Relaxed structures: Si3C

One point defect at a time was put into Si3C: C vacancy; Si vacancy (next to 2 C); O interstitial. The perfect cell has 32 atoms. Its lattice was held, and the atoms relaxed.

A neutral Si vacancy (next to 2 C) in Si3C (P-4m2), 32-atom cell, relaxed in PBE (VASP) (doubtful: the result may have an error that comes from the set-up or the analysis):
{"group": "Fmm2", "cell": {"a": 13.75, "b": 13.75, "c": 10.052}, "sites": [["C", "8c", 0, 0.1198, 0.3794], ["C", "8c", 0, 0.148, 0.8628], ["C", "16e", 0.2492, 0.1228, 0.8754], ["Si", "4a", 0, 0, 0.4827], ["Si", "8b", 0.25, 0.25, 0.473], ["Si", "8c", 0, 0.244, 0.4739], ["Si", "8d", 0.0894, 0, 0.1116], ["Si", "8d", 0.132, 0, 0.6289], ["Si", "8d", 0.2352, 0, 0.9797], ["Si", "16e", 0.1215, 0.1272, 0.7794], ["Si", "16e", 0.1235, 0.1188, 0.2752], ["Si", "16e", 0.1259, 0.2481, 0.1257]]}

A neutral O interstitial in Si3C (P-4m2), 32-atom cell, relaxed in PBE (VASP):
33
Lattice="0 -6.8751 5.026 0 6.8751 5.026 -6.8751 0 5.026" pbc="T T T"
Si -0.09 0.134 2.468
Si -0.088 -1.644 3.878
Si -3.541 -1.742 4.03
Si -3.468 1.689 3.951
Si -0.091 1.66 4.184
Si -0.091 5.215 4.184
C -1.779 -1.732 4.941
C -5.201 -1.66 5.13
C -1.843 1.694 5.071
Si -1.684 -3.438 5.86
Si -1.807 -0.048 6.016
Si -5.208 0.076 6.049
Si -1.909 3.438 6.092
Si -3.275 -3.438 7.528
Si -0.09 -0.134 7.494
Si -3.489 0.054 7.531
Si -3.857 3.438 7.536
Si -0.071 3.438 7.495
Si -6.297 3.438 8.058
Si -0.088 1.644 8.904
Si -3.468 -1.689 8.977
Si -3.541 1.742 9.056
C -5.229 -5.189 9.897
C -5.229 -1.686 9.897
C -1.779 1.732 9.967
C -1.843 -1.694 10.097
C -5.201 1.66 10.156
Si -5.224 -3.438 10.665
Si -1.807 0.048 11.042
Si -5.208 -0.076 11.075
Si -5.113 3.438 11.117
O -6.872 -3.438 11.417
Si -3.489 -0.054 12.557
